ZrSiS4 (P4/nbm)

ZrSiS4 was derived from ZrTiO4 (Pban; itself made from ZrO2 by substitution) by replacing O by S, then replacing Ti by Si.

We optimised the atoms and lattice with plane-wave PBE in GPAW, keeping the symmetry. We then ran r2SCAN (VASP) on the result. For comparison we relaxed it with the machine-learned potential PET-MAD-S 1.6.

Computing times, on virtual CPUs of a shared server
Method | k-points | One run
PBE (GPAW) | 6×6×6 | 1.9 min on 4 CPUs
r2SCAN (VASP) | 6×6×6 | not given
PET-MAD-S 1.6 | n/a | under 1 s on 1 CPU
One run is the wall time to compute the 12-atom cell from scratch, at fixed geometry with those k-points, plus any analysis of its bands, orbitals and charges, which differs between methods.

The formation energy's elemental references include the S8 molecule.

The crystal is tetragonal (P4/nbm). Its primitive cell in fractional coordinates:
a, b, c = 6.364, 6.364, 5.544 Å; α, β, γ = 90°, 90°, 90°
S 0.6851 0.6851 0.2566
S 0.8149 0.1851 0.2566
S 0.3149 0.3149 0.2566
S 0.1851 0.8149 0.2566
S 0.3149 0.6851 0.7434
S 0.1851 0.1851 0.7434
S 0.6851 0.3149 0.7434
S 0.8149 0.8149 0.7434
Si 0 0 0
Si 0.5 0.5 0
Zr 0 0.5 0.5
Zr 0.5 0 0.5

Zr has 8 S at 2.69 Å; Si has 4 S at 2.19 Å.

Property | PBE | PET-MAD-S 1.6 | r2SCAN
Band gap (eV) | 0.11 | n/a | 0.45
Formation energy (eV/atom) | −0.905 | −1.086 | n/a
Volume per atom (Å³) | 18.71 | 18.75 | n/a
Bulk modulus (GPa) | n/a | 103 | n/a

At 0 K, PET-MAD-S 1.6 finds no imaginary vibration at the zone centre.